Relaxed structures: TiCuAl2

Films of TiCuAl2 with (11-20) faces were cut to different thicknesses. Each has the bulk's composition, and bare surfaces. The in-plane lattice was held at the bulk's, and all atoms relaxed.

The (11-20) surface of TiCuAl2 (R-3m), 4.2 Å film, relaxed in r2SCAN:
24
Lattice="17.5049 0.0034 0 -0.4579 4.8775 0 0 0 15.822" pbc="T T F"
Al 4.327 1.544 6.507
Al 10.592 1.706 6.507
Al 6.455 3.174 6.507
Al 12.72 3.337 6.507
Ti 15.373 0.43 6.59
Ti 1.674 4.451 6.59
Cu 8.752 0.002 6.681
Cu -0.229 2.439 6.696
Cu 0 0 7.911
Al 6.658 0.739 7.911
Al 12.958 0.958 7.911
Ti 2.004 1.979 7.911
Cu 8.523 2.44 7.911
Ti 15.043 2.902 7.911
Al 4.089 3.923 7.911
Al 10.389 4.142 7.911
Cu 8.752 0.002 9.141
Cu -0.229 2.439 9.126
Ti 15.373 0.43 9.232
Ti 1.674 4.451 9.232
Al 4.327 1.544 9.315
Al 10.592 1.706 9.315
Al 6.455 3.174 9.315
Al 12.72 3.337 9.315

The (11-20) surface of TiCuAl2 (R-3m), 4.2 Å film, relaxed in PBEsol:
24
Lattice="17.4574 0.0047 0 -0.4563 4.8602 0 0 0 15.822" pbc="T T F"
Al 4.309 1.511 6.501
Al 10.55 1.714 6.491
Al 6.451 3.151 6.491
Al 12.692 3.354 6.501
Ti 15.329 0.462 6.608
Ti 1.672 4.403 6.608
Cu 8.729 0.002 6.682
Cu -0.228 2.43 6.702
Cu 0 0 7.911
Al 6.642 0.729 7.911
Al 12.924 0.984 7.911
Ti 1.998 1.949 7.911
Cu 8.501 2.432 7.911
Ti 15.003 2.916 7.911
Al 4.077 3.881 7.911
Al 10.359 4.136 7.911
Cu 8.729 0.002 9.14
Cu -0.228 2.43 9.119
Ti 15.329 0.462 9.214
Ti 1.672 4.403 9.214
Al 4.309 1.511 9.321
Al 10.55 1.714 9.331
Al 6.451 3.151 9.331
Al 12.692 3.354 9.321

The (11-20) surface of TiCuAl2 (R-3m), 5.6 Å film, relaxed in r2SCAN:
32
Lattice="17.5049 0.0034 0 -0.4579 4.8775 0 0 0 17.233" pbc="T T F"
Ti 15.312 0.715 6.492
Al 4.28 1.346 6.542
Al 12.767 3.535 6.542
Ti 1.735 4.165 6.492
Al 10.58 1.755 6.568
Al 6.467 3.126 6.568
Cu 8.752 0.002 6.79
Cu -0.229 2.439 7.054
Cu 0 0 7.523
Al 6.66 0.696 7.834
Cu 8.523 2.44 7.831
Al 10.387 4.185 7.834
Al 12.93 1.176 7.868
Al 4.117 3.705 7.868
Ti 1.972 1.722 8.075
Ti 15.075 3.159 8.075
Ti 15.304 0.72 9.158
Ti 1.743 4.161 9.158
Cu 8.752 0.002 9.402
Al 4.346 1.266 9.365
Al 10.616 1.747 9.399
Al 6.431 3.134 9.399
Al 12.701 3.615 9.365
Cu -0.229 2.439 9.71
Cu 0 0 10.179
Cu 8.523 2.44 10.443
Al 6.696 0.687 10.665
Al 12.996 1.096 10.691
Ti 1.964 1.727 10.741
Ti 15.083 3.154 10.741
Al 4.051 3.785 10.691
Al 10.351 4.193 10.665

The (11-20) surface of TiCuAl2 (R-3m), 5.6 Å film, relaxed in PBEsol:
32
Lattice="17.4574 0.0047 0 -0.4563 4.8602 0 0 0 17.233" pbc="T T F"
Ti 15.274 0.71 6.528
Al 4.265 1.341 6.523
Al 10.543 1.74 6.543
Al 6.458 3.124 6.543
Al 12.736 3.524 6.523
Ti 1.727 4.155 6.528
Cu 8.729 0.002 6.796
Cu -0.228 2.43 7.057
Cu 0 0 7.572
Al 6.642 0.701 7.831
Cu 8.501 2.432 7.844
Al 10.359 4.164 7.831
Al 12.897 1.175 7.868
Al 4.105 3.69 7.868
Ti 1.979 1.719 8.069
Ti 15.022 3.145 8.069
Ti 15.251 0.715 9.164
Ti 1.75 4.15 9.164
Cu 8.729 0.002 9.389
Al 4.333 1.26 9.365
Al 10.587 1.734 9.402
Al 6.414 3.131 9.402
Al 12.668 3.605 9.365
Cu -0.228 2.43 9.661
Cu 0 0 10.176
Cu 8.501 2.432 10.437
Al 6.687 0.694 10.69
Al 12.964 1.094 10.71
Ti 1.955 1.725 10.705
Ti 15.046 3.14 10.705
Al 4.037 3.771 10.71
Al 10.314 4.171 10.69

The (11-20) surface of TiCuAl2 (R-3m), 7.1 Å film, relaxed in r2SCAN:
40
Lattice="17.5049 0.0034 0 -0.4579 4.8775 0 0 0 18.6439" pbc="T T F"
Al 4.313 1.375 6.523
Al 10.549 1.743 6.546
Al 6.497 3.138 6.546
Al 12.734 3.505 6.523
Ti 15.438 0.509 6.573
Ti 1.609 4.371 6.573
Cu 8.752 0.002 6.784
Cu -0.229 2.439 6.859
Al 6.668 0.687 7.877
Al 12.977 1.134 7.876
Ti 2.027 1.849 7.941
Cu 8.523 2.44 7.891
Ti 15.02 3.032 7.941
Al 4.07 3.747 7.876
Al 10.379 4.194 7.877
Cu 0 0 7.992
Cu 8.752 0.002 9.322
Ti 15.281 0.622 9.322
Al 4.319 1.247 9.322
Al 10.566 1.744 9.322
Cu -0.229 2.439 9.322
Al 6.481 3.137 9.322
Al 12.728 3.633 9.322
Ti 1.766 4.259 9.322
Cu 0 0 10.652
Ti 2.027 1.849 10.703
Ti 15.02 3.032 10.703
Al 6.668 0.687 10.767
Al 12.977 1.134 10.768
Cu 8.523 2.44 10.753
Al 4.07 3.747 10.768
Al 10.379 4.194 10.767
Cu -0.229 2.439 11.785
Cu 8.752 0.002 11.86
Ti 15.438 0.509 12.071
Al 4.313 1.375 12.121
Al 10.549 1.743 12.098
Al 6.497 3.138 12.098
Al 12.734 3.505 12.121
Ti 1.609 4.371 12.071

The (11-20) surface of TiCuAl2 (R-3m), 7.1 Å film, relaxed in PBEsol:
40
Lattice="17.4574 0.0047 0 -0.4563 4.8602 0 0 0 18.6439" pbc="T T F"
Al 4.29 1.355 6.498
Al 10.514 1.739 6.516
Al 6.487 3.126 6.516
Al 12.711 3.509 6.498
Ti 15.39 0.522 6.635
Ti 1.611 4.343 6.635
Cu 8.729 0.002 6.785
Cu -0.228 2.43 6.891
Al 6.653 0.682 7.867
Al 12.932 1.149 7.869
Cu 8.501 2.432 7.887
Al 4.069 3.716 7.869
Al 10.348 4.183 7.867
Cu 0 0 8.025
Ti 2.031 1.83 7.958
Ti 14.97 3.035 7.958
Cu 8.729 0.002 9.322
Ti 15.224 0.636 9.322
Al 4.318 1.227 9.322
Al 10.529 1.743 9.322
Cu -0.228 2.43 9.322
Al 6.472 3.122 9.322
Al 12.683 3.638 9.322
Ti 1.777 4.229 9.322
Cu 0 0 10.619
Ti 2.031 1.83 10.686
Ti 14.97 3.035 10.686
Al 6.653 0.682 10.777
Al 12.932 1.149 10.775
Cu 8.501 2.432 10.757
Al 4.069 3.716 10.775
Al 10.348 4.183 10.777
Cu -0.228 2.43 11.753
Cu 8.729 0.002 11.859
Ti 15.39 0.522 12.009
Ti 1.611 4.343 12.009
Al 4.29 1.355 12.146
Al 10.514 1.739 12.128
Al 6.487 3.126 12.128
Al 12.711 3.509 12.146
